Crystal record: Sr2ZnS2F2 (P-4m2)

This crystal was built from Sr2ZnTe2F2 (P-4m2) by replacing Te by S.

Method
We optimised the atoms and lattice with plane-wave HSE06 in our DFT code, keeping the symmetry. We then ran G0W0@r2SCAN (VASP) on the result. For comparison we relaxed it with r2SCAN (our DFT code).

Computing times, on virtual CPUs of a shared AMD EPYC server
Method | k-points | One run
HSE06 (our DFT code) | 6×6×3 | 70 s on 2 CPUs
r2SCAN (our DFT code) | 6×6×3 | 28 s on 1 CPU
SCAN (VASP) | 6×6×3 | not given
mBEEF (VASP) | 6×6×3 | not given
RS-DDH (VASP) | 4×4×2 | not given
G0W0@r2SCAN (VASP) | 4×4×2 | not given
evGW@r2SCAN (VASP) | 3×3×1 | not given
G0W0+BSE (VASP) | 7×7×3 | not given
One run is the wall time to compute the 7-atom cell from scratch, at fixed geometry with those k-points, plus any analysis of its bands, orbitals and charges, which differs between methods. One run of RS-DDH (VASP) leaves out the run for its permittivity. The time of a method with +BSE in its name includes its semilocal bands and screening, but not the run whose gap it borrows.

The G0W0@r2SCAN gap is rough, as its basis and k-mesh aren't fully converged. The formation energy's elemental references include the S8 molecule.

Structure
The crystal is tetragonal (P-4m2). Its primitive cell in JSON:
{"lattice_angstrom": [[0.0, 0.0, 3.9136], [-3.9136, 0.0, 0.0], [0.0, -8.7961, 0.0]], "species": ["F", "F", "Zn", "Sr", "Sr", "S", "S"], "fractional": [[0.5, 0.5, 0.5], [0.0, 0.0, 0.5], [0.0, 0.0, 0.0], [0.0, 0.5, 0.3321], [0.5, 0.0, 0.6679], [0.0, 0.5, 0.8407], [0.5, 0.0, 0.1593]]}

Sr has 4 F at 2.45 Å; Zn has 4 S at 2.41 Å.

Properties
Property | HSE06 | G0W0@r2SCAN | r2SCAN
Band gap (eV) | 3.73 | 4.49 | 3.14
Formation energy (eV/atom) | −2.634 | n/a | −2.771
Volume per atom (Å³) | 19.25 | n/a | 19.05
Harmonic-mean electron mass (m_e) | n/a | n/a | 0.354

In HSE06 the gap is direct. evGW@r2SCAN tends to overestimate gaps. The self-consistent evGW@r2SCAN in the program VASP gives a band gap of 5.00 eV. Excitons were added by the Bethe-Salpeter equation (G0W0+BSE, in VASP), on r2SCAN bands moved rigidly to the gap of G0W0@r2SCAN. The equation's k-mesh and limited bands can put its refractive index 5% off, or 10% near the absorption edge. Too narrow a borrowed gap puts the excitons too low by as much, and an index too high. In G0W0+BSE, the mean refractive index at 589 nm is 2.09.

Stability
At 0 K, HSE06 finds no imaginary vibration at the zone centre.